Computed properties of CaPtZnGa (R3m)

CaPtZnGa was built from SrPtZnGa (R3m; itself made from BaCu2Ga by substitution) by replacing Sr by Ca.

Method
PBEsol: plane-wave DFT (GPAW), gave the structure
PET-OMAD-S: machine-learned potential, relaxed for itself
PBE: plane-wave DFT (our DFT code), relaxed for itself

Computing times, on virtual CPUs of a shared Intel Xeon (Granite Rapids) server
Method | k-points | One run
PBEsol (GPAW) | 9×9×9 | not given
PBE (our DFT code) | 9×9×9 | 26 s on 1 CPU
r2SCAN (our DFT code) | 9×9×9 | 2.6 min on 1 CPU
PET-OMAD-S | n/a | under 1 s on 1 CPU
One run is the wall time to compute the 4-atom cell from scratch, at fixed geometry with those k-points, plus any analysis of its bands, orbitals and charges, which differs between methods.

The density of states is a broadened average over interpolated bands, and can be 20% or more from the value at the Fermi level itself. The Fermi velocity is from interpolated bands, which at times puts it 10 to 20% too low.

Structure
The crystal is trigonal (R3m). Its primitive cell in extended XYZ format, in Å:
4
Lattice="2.1714 3.761 0 -2.1714 3.761 0 0 -2.5073 4.9923" pbc="T T T"
Zn 0 0 3.082
Ga 0 2.507 2.08
Ca 0 0 0.118
Pt 0 5.015 2.209

Properties
Formation energy (eV/atom): PBEsol gives −0.618, PET-OMAD-S gives −0.624, PBE gives −0.640
Volume per atom (Å³): PBEsol gives 20.39, PET-OMAD-S gives 20.16, PBE gives 21.20
Bulk modulus (GPa): PET-OMAD-S gives 64
Density of states at E_F (states/eV per atom): PBEsol gives 0.47, PBE gives 0.49
Mean Fermi velocity (10⁵ m/s): PBEsol gives 5.8, PBE gives 5.7

It has no band gap in PBEsol.

Stability
At 0 K, PET-OMAD-S finds no imaginary vibration in a supercell of 32 atoms.